Relaxed structures: Si

In pure Si, one Si atom in 54 was replaced by Br or Cd. All runs used one cell of 54 atoms, in which the atoms and the lattice relaxed.

Si (Fd-3m), relaxed in r2SCAN-L (VASP):
{"group": "Fd-3m", "origin": 2, "cell": {"a": 5.427}, "sites": [["Si", "8b", 0.125, 0.125, 0.625]]}

Br substituting for Si in Si (Fd-3m), 1 in 54, relaxed in r2SCAN (our DFT code):
{"group": "F-43m", "cell": {"a": 16.38}, "sites": [["Br", "4d", 0.25, 0.25, 0.75], ["Si", "4b", 0, 0, 0.5], ["Si", "16e", 0.0833, 0.0833, 0.4167], ["Si", "16e", 0.0835, 0.0835, 0.0835], ["Si", "16e", 0.155, 0.155, 0.845], ["Si", "16e", 0.1667, 0.1667, 0.1667], ["Si", "24f", 0, 0, 0.1664], ["Si", "24g", 0.0837, 0.25, 0.25], ["Si", "48h", 0.0006, 0.1669, 0.3331], ["Si", "48h", 0.082, 0.082, 0.7486]]}

Br substituting for Si in Si (Fd-3m), 1 in 54, relaxed in PBEsol (our DFT code):
{"group": "F-43m", "cell": {"a": 16.341}, "sites": [["Br", "4d", 0.25, 0.25, 0.75], ["Si", "4b", 0, 0, 0.5], ["Si", "16e", 0.0832, 0.0832, 0.4168], ["Si", "16e", 0.0835, 0.0835, 0.0835], ["Si", "16e", 0.1552, 0.1552, 0.8448], ["Si", "16e", 0.1667, 0.1667, 0.1667], ["Si", "24f", 0, 0, 0.1662], ["Si", "24g", 0.0838, 0.25, 0.25], ["Si", "48h", 0.0008, 0.1668, 0.3332], ["Si", "48h", 0.0819, 0.0819, 0.7482]]}

Br substituting for Si in Si (Fd-3m), 1 in 54, relaxed in r2SCAN+rVV10 (our DFT code):
{"group": "F-43m", "cell": {"a": 16.352}, "sites": [["Br", "4d", 0.25, 0.25, 0.75], ["Si", "4b", 0, 0, 0.5], ["Si", "16e", 0.0832, 0.0832, 0.4168], ["Si", "16e", 0.0835, 0.0835, 0.0835], ["Si", "16e", 0.1551, 0.1551, 0.8449], ["Si", "16e", 0.1667, 0.1667, 0.1667], ["Si", "24f", 0, 0, 0.1664], ["Si", "24g", 0.0837, 0.25, 0.25], ["Si", "48h", 0.0006, 0.1669, 0.3331], ["Si", "48h", 0.082, 0.082, 0.7485]]}

Br substituting for Si in Si (Fd-3m), 1 in 54, relaxed in r2SCAN-L (VASP):
{"group": "F-43m", "cell": {"a": 16.331}, "sites": [["Br", "4d", 0.25, 0.25, 0.75], ["Si", "4b", 0, 0, 0.5], ["Si", "16e", 0.0833, 0.0833, 0.4167], ["Si", "16e", 0.0835, 0.0835, 0.0835], ["Si", "16e", 0.1547, 0.1547, 0.8453], ["Si", "16e", 0.1667, 0.1667, 0.1667], ["Si", "24f", 0, 0, 0.1665], ["Si", "24g", 0.0837, 0.25, 0.25], ["Si", "48h", 0.0006, 0.1669, 0.3331], ["Si", "48h", 0.082, 0.082, 0.7487]]}

Cd substituting for Si in Si (Fd-3m), 1 in 54, spin-polarized, relaxed in r2SCAN (our DFT code):
{"group": "F-43m", "cell": {"a": 16.384}, "sites": [["Cd", "4d", 0.25, 0.25, 0.75], ["Si", "4b", 0, 0, 0.5], ["Si", "16e", 0.0834, 0.0834, 0.0834], ["Si", "16e", 0.0834, 0.0834, 0.4166], ["Si", "16e", 0.1613, 0.1613, 0.8387], ["Si", "16e", 0.1667, 0.1667, 0.1667], ["Si", "24f", 0, 0, 0.1668], ["Si", "24g", 0.0834, 0.25, 0.25], ["Si", "48h", 0, 0.1668, 0.3332], ["Si", "48h", 0.0827, 0.0827, 0.75]]}

Cd substituting for Si in Si (Fd-3m), 1 in 54, spin-polarized, relaxed in PBEsol (our DFT code):
{"group": "F-43m", "cell": {"a": 16.348}, "sites": [["Cd", "4d", 0.25, 0.25, 0.75], ["Si", "4b", 0, 0, 0.5], ["Si", "16e", 0.0834, 0.0834, 0.4166], ["Si", "16e", 0.0834, 0.0834, 0.0834], ["Si", "16e", 0.1617, 0.1617, 0.8383], ["Si", "16e", 0.1667, 0.1667, 0.1667], ["Si", "24f", 0, 0, 0.1668], ["Si", "24g", 0.0834, 0.25, 0.25], ["Si", "48h", 0, 0.1668, 0.3332], ["Si", "48h", 0.0828, 0.0828, 0.75]]}

Cd substituting for Si in Si (Fd-3m), 1 in 54, spin-polarized, relaxed in r2SCAN+rVV10 (our DFT code):
{"group": "F-43m", "cell": {"a": 16.357}, "sites": [["Cd", "4d", 0.25, 0.25, 0.75], ["Si", "4b", 0, 0, 0.5], ["Si", "16e", 0.0834, 0.0834, 0.0834], ["Si", "16e", 0.0834, 0.0834, 0.4166], ["Si", "16e", 0.1613, 0.1613, 0.8387], ["Si", "16e", 0.1667, 0.1667, 0.1667], ["Si", "24f", 0, 0, 0.1668], ["Si", "24g", 0.0834, 0.25, 0.25], ["Si", "48h", 0, 0.1668, 0.3332], ["Si", "48h", 0.0827, 0.0827, 0.75]]}
